Tetragonal Ir2RhCoAl4 from first principles

This crystal was built from Ru2RhCoAl4 (P4/mmm; itself made from RuAl by substitution) by replacing Ru by Ir.

Method
The geometry is from PBE (Quantum ESPRESSO, 45 Ry cutoff) under symmetry constraints. Single-point runs followed with r2SCAN (VASP) and LDA (GPAW). Values from the machine-learned potential SevenNet-l3i5 follow a separate relaxation.

Computing times, on virtual CPUs of a shared server
Method | k-points | One run
PBE (Quantum ESPRESSO) | 6×6×12 | 2.8 min on 8 CPUs
LDA (GPAW) | 6×6×12 | not given
r2SCAN (VASP) | 6×6×12 | not given
SevenNet-l3i5 | n/a | 1.1 s on 1 CPU
One run is the wall time to compute the 8-atom cell from scratch, at fixed geometry with those k-points, plus any analysis of its bands, orbitals and charges, which differs between methods.

The density of states is a broadened average over interpolated bands, and can be 20% or more from the value at the Fermi level itself. The spins were started parallel, and another order may lie lower.

Properties
Formation energy (eV/atom): PBE gives −0.871, SevenNet-l3i5 gives −0.915
Spin moment per atom (μB): PBE gives 0.06, r2SCAN gives 0.07, LDA gives 0.03
Volume per atom (Å³): PBE gives 13.22, SevenNet-l3i5 gives 13.25
Bulk modulus (GPa): SevenNet-l3i5 gives 200
Density of states at E_F (states/eV per atom): PBE gives 0.25, r2SCAN gives 0.18, LDA gives 0.32

It has no band gap in PBE.

Stability
At 0 K, SevenNet-l3i5 finds no imaginary vibration in a supercell of 16 atoms.

Structure
Tetragonal, P4/mmm (No. 123), with a = 5.960 Å, c = 2.976 Å
Al 4j (0.243, 0.243, 0)
Co 1b (0, 0, 1/2)
Ir 2e (0, 1/2, 1/2)
Rh 1d (1/2, 1/2, 1/2)